Relaxed structures: CoPtZn2

In CoPtZn2, one Zn atom in 16 was replaced by Cu, Ga or Hg. All runs used one cell of 32 atoms, in which the atoms and the lattice relaxed.

CoPtZn2 (Fm-3m), relaxed in PBEsol (our DFT code):
{"group": "Fm-3m", "cell": {"a": 5.877}, "sites": [["Co", "4a", 0, 0, 0], ["Pt", "4b", 0, 0, 0.5], ["Zn", "8c", 0.25, 0.25, 0.25]]}

Cu substituting for Zn in CoPtZn2 (Fm-3m), 1 in 16, spin-polarized, relaxed in PBEsol (our DFT code):
{"group": "F-43m", "cell": {"a": 11.743}, "sites": [["Co", "16e", 0.1245, 0.1245, 0.1245], ["Co", "16e", 0.1248, 0.1248, 0.6248], ["Cu", "4a", 0, 0, 0], ["Pt", "16e", 0.1249, 0.1249, 0.3751], ["Pt", "16e", 0.125, 0.125, 0.875], ["Zn", "4b", 0, 0, 0.5], ["Zn", "4c", 0.25, 0.25, 0.25], ["Zn", "4d", 0.25, 0.25, 0.75], ["Zn", "24f", 0, 0, 0.2487], ["Zn", "24g", 0, 0.25, 0.25]]}

Cu substituting for Zn in CoPtZn2 (Fm-3m), 1 in 16, spin-polarized, relaxed in r2SCAN (VASP) (doubtful):
{"group": "F-43m", "cell": {"a": 11.956}, "sites": [["Co", "16e", 0.1238, 0.1238, 0.1238], ["Co", "16e", 0.1252, 0.1252, 0.6252], ["Cu", "4a", 0, 0, 0], ["Pt", "16e", 0.1249, 0.1249, 0.3751], ["Pt", "16e", 0.125, 0.125, 0.875], ["Zn", "4b", 0, 0, 0.5], ["Zn", "4c", 0.25, 0.25, 0.25], ["Zn", "4d", 0.25, 0.25, 0.75], ["Zn", "24f", 0, 0, 0.2491], ["Zn", "24g", 0, 0.25, 0.25]]}

Ga substituting for Zn in CoPtZn2 (Fm-3m), 1 in 16, relaxed in PBEsol (our DFT code):
{"group": "F-43m", "cell": {"a": 11.762}, "sites": [["Co", "16e", 0.1239, 0.1239, 0.1239], ["Co", "16e", 0.1254, 0.1254, 0.6254], ["Ga", "4a", 0, 0, 0], ["Pt", "16e", 0.1243, 0.1243, 0.8757], ["Pt", "16e", 0.1254, 0.1254, 0.3746], ["Zn", "4b", 0, 0, 0.5], ["Zn", "4c", 0.25, 0.25, 0.25], ["Zn", "4d", 0.25, 0.25, 0.75], ["Zn", "24f", 0, 0, 0.252], ["Zn", "24g", 0.0001, 0.25, 0.75]]}

Ga substituting for Zn in CoPtZn2 (Fm-3m), 1 in 16, relaxed in r2SCAN (VASP):
{"group": "F-43m", "cell": {"a": 11.824}, "sites": [["Co", "16e", 0.1238, 0.1238, 0.1238], ["Co", "16e", 0.1255, 0.1255, 0.6255], ["Ga", "4a", 0, 0, 0], ["Pt", "16e", 0.124, 0.124, 0.876], ["Pt", "16e", 0.1254, 0.1254, 0.3746], ["Zn", "4b", 0, 0, 0.5], ["Zn", "4c", 0.25, 0.25, 0.25], ["Zn", "4d", 0.25, 0.25, 0.75], ["Zn", "24f", 0, 0, 0.2524], ["Zn", "24g", 0.0003, 0.25, 0.75]]}
